Relaxed structures: CaV2O4

In CaV2O4, every Ca atom was replaced by Mg, Sr or Cd. Each began in the structure of CaV2O4, and the atoms and the lattice relaxed within its symmetry.

CaV2O4 (Cmcm), not the ground state, relaxed in PBEsol (doubtful):
{"group": "Cmcm", "cell": {"a": 3.119, "b": 9.179, "c": 9.672}, "sites": [["Ca", "4c", 0, 0.1277, 0.75], ["O", "4a", 0, 0, 0], ["O", "4c", 0, 0.4398, 0.75], ["O", "8f", 0, 0.2598, 0.1034], ["V", "8f", 0, 0.3858, 0.5586]]}

CaV2O4 (Cmcm), not the ground state, relaxed in r2SCAN (doubtful):
{"group": "Cmcm", "cell": {"a": 3.141, "b": 9.2, "c": 9.735}, "sites": [["Ca", "4c", 0, 0.1287, 0.75], ["O", "4a", 0, 0, 0], ["O", "4c", 0, 0.4404, 0.75], ["O", "8f", 0, 0.2605, 0.1031], ["V", "8f", 0, 0.3864, 0.5581]]}

CaV2O4 (Cmcm), not the ground state, relaxed in HSE06 (doubtful):
{"group": "Cmcm", "cell": {"a": 3.173, "b": 9.017, "c": 9.761}, "sites": [["Ca", "4c", 0, 0.1325, 0.75], ["O", "4a", 0, 0, 0], ["O", "4c", 0, 0.4445, 0.75], ["O", "8f", 0, 0.2592, 0.1025], ["V", "8f", 0, 0.3892, 0.5548]]}

MgV2O4 (Cmcm), spin-polarized, not the ground state, relaxed in PBEsol:
{"group": "Cmcm", "cell": {"a": 2.793, "b": 9.494, "c": 9.775}, "sites": [["Mg", "4c", 0, 0.1166, 0.75], ["O", "4a", 0, 0, 0], ["O", "4c", 0, 0.4584, 0.75], ["O", "8f", 0, 0.2754, 0.1166], ["V", "8f", 0, 0.369, 0.5715]]}

MgV2O4 (Cmcm), spin-polarized, not the ground state, relaxed in HSE06 (doubtful):
{"group": "Cmcm", "cell": {"a": 2.886, "b": 9.607, "c": 9.788}, "sites": [["Mg", "4c", 0, 0.1082, 0.75], ["O", "4a", 0, 0, 0], ["O", "4c", 0, 0.4622, 0.75], ["O", "8f", 0, 0.2711, 0.1148], ["V", "8f", 0, 0.3661, 0.5719]]}

SrV2O4 (Cmcm), spin-polarized, relaxed in r2SCAN:
{"group": "Cmcm", "cell": {"a": 3.123, "b": 9.937, "c": 10.122}, "sites": [["O", "4a", 0, 0, 0], ["O", "4c", 0, 0.4148, 0.75], ["O", "8f", 0, 0.2644, 0.1007], ["Sr", "4c", 0, 0.1109, 0.75], ["V", "8f", 0, 0.365, 0.57]]}

CdV2O4 (Cmcm), spin-polarized, not the ground state, relaxed in r2SCAN (doubtful):
{"group": "Cmcm", "cell": {"a": 3.006, "b": 9.693, "c": 10.061}, "sites": [["Cd", "4c", 0, 0.1163, 0.75], ["O", "4a", 0, 0, 0], ["O", "4c", 0, 0.4361, 0.75], ["O", "8f", 0, 0.2676, 0.1048], ["V", "8f", 0, 0.3691, 0.5705]]}

CdV2O4 (Cmcm), spin-polarized, not the ground state, relaxed in HSE06 (doubtful):
{"group": "Cmcm", "cell": {"a": 2.988, "b": 9.807, "c": 10.108}, "sites": [["Cd", "4c", 0, 0.1113, 0.75], ["O", "4a", 0, 0, 0], ["O", "4c", 0, 0.4424, 0.75], ["O", "8f", 0, 0.2656, 0.1059], ["V", "8f", 0, 0.3661, 0.5695]]}

SrV2O4 (Cmcm), held on the lattice of CaV2O4, relaxed in PBEsol:
{"group": "Cmcm", "cell": {"a": 3.119, "b": 9.179, "c": 9.673}, "sites": [["O", "4a", 0, 0, 0], ["O", "4c", 0, 0.4257, 0.75], ["O", "8f", 0, 0.2553, 0.0988], ["Sr", "4c", 0, 0.1247, 0.75], ["V", "8f", 0, 0.385, 0.5577]]}

SrV2O4 (Cmcm), held on the lattice of CaV2O4, relaxed in r2SCAN:
{"group": "Cmcm", "cell": {"a": 3.141, "b": 9.203, "c": 9.732}, "sites": [["O", "4a", 0, 0, 0], ["O", "4c", 0, 0.4264, 0.75], ["O", "8f", 0, 0.2557, 0.0984], ["Sr", "4c", 0, 0.1257, 0.75], ["V", "8f", 0, 0.3855, 0.5572]]}

SrV2O4 (Cmcm), held on the lattice of CaV2O4, relaxed in HSE06:
{"group": "Cmcm", "cell": {"a": 3.172, "b": 9.016, "c": 9.763}, "sites": [["O", "4a", 0, 0, 0], ["O", "4c", 0, 0.4296, 0.75], ["O", "8f", 0, 0.2547, 0.0984], ["Sr", "4c", 0, 0.1292, 0.75], ["V", "8f", 0, 0.3884, 0.5542]]}
